Computed properties of ZrVCSn (Pmm2)

ZrVCSn was built from GeSiCSn (Pmm2; itself made from SiC by substitution) by replacing Si by V, then replacing Ge by Zr.

Method
PBE: plane-wave DFT (our DFT code), gave the structure
PET-MAD-S 1.6: machine-learned potential, relaxed for itself
LAK: meta-GGA DFT (VASP), at the PBE geometry

Computing times, on virtual CPUs of a shared Intel Xeon (Granite Rapids) server
Method | k-points | One run
PBE (our DFT code) | 10×11×6 | 53 s on 1 CPU
LAK (VASP) | 10×11×6 | not given
PET-MAD-S 1.6 | n/a | under 1 s on 1 CPU
One run is the wall time to compute the 4-atom cell from scratch, at fixed geometry with those k-points, plus any analysis of its bands, orbitals and charges, which differs between methods.

The cell's proportions changed by 51% as it relaxed. A machine-learned potential finds that this structure, once disturbed, distorts and gains at least 756 meV per atom. The density of states is a broadened average over interpolated bands, and can be 20% or more from the value at the Fermi level itself. The formation energy's elemental references include diamond-cubic C. The Fermi velocity is from interpolated bands, which at times puts it 10 to 20% too low.

Properties
Formation energy (eV/atom): PBE gives 0.581, PET-MAD-S 1.6 gives 0.588
Volume per atom (Å³): PBE gives 19.00, PET-MAD-S 1.6 gives 19.03
Density of states at E_F (states/eV per atom): PBE gives 0.78, LAK gives 0.60
Highest phonon at Γ (cm⁻¹): PBE gives 644, PET-MAD-S 1.6 gives 677
Mean Fermi velocity (10⁵ m/s): PBE gives 2.6, LAK gives 3.2

It has no band gap in PBE, and the states at the Fermi level are mainly Zr d and V d.

Stability
At 0 K, PBE finds it unstable, with imaginary vibration at the zone centre (down to 52i cm⁻¹). In PBE it is unstable against its elements.

Structure
The crystal is orthorhombic (Pmm2). Its primitive cell in POSCAR format:
ZrVCSn
1.0
3.1987 0 0
0 3.0934 0
0 0 7.6815
C V Zr Sn
1 1 1 1
Direct
0.5 0.5 0.5258
0.5 0 0.6697
0 0 0.9815
0 0.5 0.323